Relaxed structures: Sb2Te

In Sb2Te, one Te atom in 12 (6-fold site) was replaced by P, Se or I. All runs used one cell of 36 atoms, in which the atoms and the lattice relaxed.

P substituting for Te (6-fold site) in Sb2Te (P-3m1), 1 in 12, relaxed in r2SCAN+D3(BJ):
36
Lattice="8.5221 0.0009 0.0011 -4.2602 7.4194 -0.0072 0.0022 -0.0153 17.8281" pbc="T T T"
Te 0.001 7.402 0.033
Sb 0.001 2.173 1.543
Sb 4.262 2.429 1.996
Sb -2.119 6.163 1.959
Sb 2.127 6.165 1.955
Te 0.004 4.929 3.523
Te 2.085 1.235 3.606
Te 6.439 1.236 3.606
Te 4.263 4.942 3.677
Sb 4.261 0.038 6.136
Sb 0.001 0.036 6.208
Sb -2.124 3.757 6.186
Sb 2.126 3.757 6.187
Sb 0.001 2.514 7.721
Sb 4.263 2.503 7.695
Sb -2.108 6.227 7.711
Sb 2.111 6.227 7.711
Sb 2.136 1.285 10.104
Sb 6.389 1.285 10.104
Sb 0.002 4.968 10.122
Sb 4.263 4.971 10.096
Sb 0.002 0.031 11.613
Sb 4.262 0.035 11.626
Sb -2.146 3.738 11.66
Sb 2.15 3.739 11.662
Te 0.002 2.424 14.213
Te -2.138 6.195 14.167
Te 2.144 6.196 14.168
Te 4.262 2.4 14.257
Sb 4.263 4.806 15.748
Sb 0.003 4.903 15.817
Sb 1.943 1.098 16.098
Sb 6.588 1.098 16.104
P 0.002 0.097 17.744
Te 2.148 3.697 17.796
Te 6.381 3.698 17.798

P substituting for Te (6-fold site) in Sb2Te (P-3m1), 1 in 12, relaxed in rVV10:
36
Lattice="8.7314 -0.0001 0.0001 -4.3658 7.5985 -0.0045 0.0001 -0.0103 18.0563" pbc="T T T"
Te 0 7.587 0.033
Sb 0.001 2.23 1.574
Sb 4.366 2.496 2.029
Sb -2.165 6.313 2.012
Sb 2.168 6.314 2.01
Te 0.002 5.05 3.606
Te 2.137 1.271 3.667
Te 6.596 1.271 3.667
Te 4.366 5.064 3.735
Sb 4.366 0.029 6.182
Sb -2.176 3.842 6.238
Sb 2.177 3.841 6.238
Sb 0 0.033 6.259
Sb 0 2.57 7.795
Sb 4.366 2.556 7.766
Sb -2.16 6.37 7.786
Sb 2.161 6.37 7.786
Sb 4.366 5.086 10.25
Sb 2.188 1.312 10.257
Sb 6.544 1.312 10.257
Sb 0 5.082 10.283
Sb 0 0.029 11.788
Sb 4.366 0.031 11.801
Sb 2.205 3.821 11.843
Sb 6.526 3.821 11.842
Te -2.193 6.354 14.339
Te 2.194 6.355 14.339
Te 0 2.496 14.375
Te 4.366 2.47 14.406
Sb 4.366 4.922 15.928
Sb 0.001 5.036 16.004
Sb 1.984 1.136 16.294
Sb 6.75 1.135 16.297
P 0 0.129 17.963
Te 2.199 3.803 18.029
Te 6.534 3.803 18.029

Se substituting for Te (6-fold site) in Sb2Te (P-3m1), 1 in 12, relaxed in r2SCAN+D3(BJ):
{"group": "P-3m1", "cell": {"a": 8.585, "c": 17.785}, "sites": [["Sb", "2c", 0, 0, 0.3488], ["Sb", "2d", "1/3", "2/3", 0.5668], ["Sb", "2d", "1/3", "2/3", 0.8891], ["Sb", "6i", 0.0008, 0.5004, 0.3483], ["Sb", "6i", 0.1632, 0.3264, 0.1061], ["Sb", "6i", 0.1667, 0.3335, 0.4341], ["Se", "1a", 0, 0, 0], ["Te", "2d", "1/3", "2/3", 0.1969], ["Te", "3e", 0, 0.5, 0], ["Te", "6i", 0.1659, 0.3319, 0.7957]]}

Se substituting for Te (6-fold site) in Sb2Te (P-3m1), 1 in 12, relaxed in rVV10:
{"group": "P-3m1", "cell": {"a": 8.792, "c": 17.961}, "sites": [["Sb", "2c", 0, 0, 0.3467], ["Sb", "2d", "1/3", "2/3", 0.5685], ["Sb", "2d", "1/3", "2/3", 0.8882], ["Sb", "6i", 0.0008, 0.5004, 0.3459], ["Sb", "6i", 0.1633, 0.3267, 0.1074], ["Sb", "6i", 0.1668, 0.3337, 0.4323], ["Se", "1a", 0, 0, 0], ["Te", "2d", "1/3", "2/3", 0.1993], ["Te", "3e", 0, 0.5, 0], ["Te", "6i", 0.1659, 0.3317, 0.7946]]}

I substituting for Te (6-fold site) in Sb2Te (P-3m1), 1 in 12, relaxed in r2SCAN+D3(BJ):
{"group": "P-3m1", "cell": {"a": 8.656, "c": 17.687}, "sites": [["I", "1a", 0, 0, 0], ["Sb", "2c", 0, 0, 0.348], ["Sb", "2d", "1/3", "2/3", 0.5645], ["Sb", "2d", "1/3", "2/3", 0.8918], ["Sb", "6i", 0.0014, 0.5007, 0.6499], ["Sb", "6i", 0.1659, 0.3318, 0.4341], ["Sb", "6i", 0.1708, 0.3416, 0.116], ["Te", "2d", "1/3", "2/3", 0.21], ["Te", "3e", 0, 0.5, 0], ["Te", "6i", 0.1678, 0.3356, 0.7933]]}

I substituting for Te (6-fold site) in Sb2Te (P-3m1), 1 in 12, relaxed in rVV10:
{"group": "P-3m1", "cell": {"a": 8.86, "c": 17.946}, "sites": [["I", "1a", 0, 0, 0], ["Sb", "2c", 0, 0, 0.3463], ["Sb", "2d", "1/3", "2/3", 0.566], ["Sb", "2d", "1/3", "2/3", 0.8906], ["Sb", "6i", 0.0017, 0.5008, 0.6516], ["Sb", "6i", 0.1659, 0.3319, 0.4325], ["Sb", "6i", 0.1708, 0.3416, 0.1165], ["Te", "2d", "1/3", "2/3", 0.2103], ["Te", "3e", 0, 0.5, 0], ["Te", "6i", 0.1676, 0.3352, 0.7929]]}
